Relaxed structures: LiVF3

Biaxial strain was applied to LiVF3 in the (0001) plane. Positive strain is tensile. The atoms and the rest of the lattice relaxed, so that the only stress is the imposed one.

LiVF3 (R-3), spin-polarized, relaxed in PBEsol (Quantum ESPRESSO):
{"group": "R-3", "cell": {"a": 4.822, "c": 15.09}, "sites": [["F", "18f", 0.0004, 0.6828, 0.7529], ["Li", "6c", 0, 0, 0.1491], ["V", "6c", 0, 0, 0.3377]]}

LiVF3 (R-3), -1.5% biaxial strain in the (0001) plane, spin-polarized, relaxed in PBEsol (Quantum ESPRESSO):
{"group": "R-3", "cell": {"a": 4.749, "c": 15.263}, "sites": [["F", "18f", 0, 0.3187, 0.2467], ["Li", "6c", 0, 0, 0.1507], ["V", "6c", 0, 0, 0.3372]]}

LiVF3 (R-3), -3% biaxial strain in the (0001) plane, spin-polarized, relaxed in PBEsol (Quantum ESPRESSO):
{"group": "R-3", "cell": {"a": 4.677, "c": 15.427}, "sites": [["F", "18f", 0.0004, 0.3202, 0.2465], ["Li", "6c", 0, 0, 0.1523], ["V", "6c", 0, 0, 0.3367]]}

LiVF3 (R-3), -4.5% biaxial strain in the (0001) plane, spin-polarized, relaxed in PBEsol (Quantum ESPRESSO):
{"group": "R-3", "cell": {"a": 4.605, "c": 15.584}, "sites": [["F", "18f", 0.0006, 0.6789, 0.2463], ["Li", "6c", 0, 0, 0.1537], ["V", "6c", 0, 0, 0.3363]]}

LiVF3 (R-3), -4.5% biaxial strain in the (0001) plane, other dimensions held, spin-polarized, relaxed in PBEsol (Quantum ESPRESSO):
{"group": "R-3", "cell": {"a": 4.605, "c": 15.089}, "sites": [["F", "18f", 0.0013, 0.3225, 0.7551], ["Li", "6c", 0, 0, 0.1544], ["V", "6c", 0, 0, 0.3368]]}
